Relaxed structures: MoCo3

Films of MoCo3 were cut with (001) or (100) faces. Each has the bulk's composition, and bare surfaces. Indices refer to the conventional cell of the ordered crystal (Pmmn). On the hexagonal axes of the simpler crystal in which Co and Mo aren't told apart, (001) is of the type {10-10} and (100) is of the type {0001}. The in-plane lattice was held at the bulk's, and all atoms relaxed.

The (001) surface of MoCo3 (Pmmn), 8.8 Å film, spin-polarized, relaxed in r2SCAN (doubtful):
16
Lattice="4.0849 0 0 0 5.0688 0 0 0 20.3717" pbc="T T F"
Mo 2.042 2.534 6.564
Co 2.042 0 6.687
Co 0 1.251 7.253
Co 0 3.818 7.253
Co 2.042 1.289 8.701
Co 2.042 3.78 8.701
Co 0 2.534 9.371
Mo 0 0 9.478
Mo 2.042 2.534 10.894
Co 2.042 0 11.001
Co 0 1.245 11.67
Co 0 3.824 11.67
Co 2.042 1.284 13.119
Co 2.042 3.785 13.119
Co 0 2.534 13.685
Mo 0 0 13.808

The (001) surface of MoCo3 (Pmmn), 8.8 Å film, spin-polarized, relaxed in PBEsol:
16
Lattice="4.0249 0 0 0 5.0429 0 0 0 20.3717" pbc="T T F"
Mo 2.012 2.521 6.621
Co 2.012 0 6.672
Co 0 1.227 7.269
Co 0 3.816 7.269
Co 2.012 1.284 8.719
Co 2.012 3.759 8.719
Co 0 2.521 9.354
Mo 0 0 9.487
Mo 2.012 2.521 10.885
Co 2.012 0 11.018
Co 0 1.238 11.653
Co 0 3.805 11.653
Co 2.012 1.295 13.103
Co 2.012 3.748 13.103
Co 0 2.521 13.699
Mo 0 0 13.751
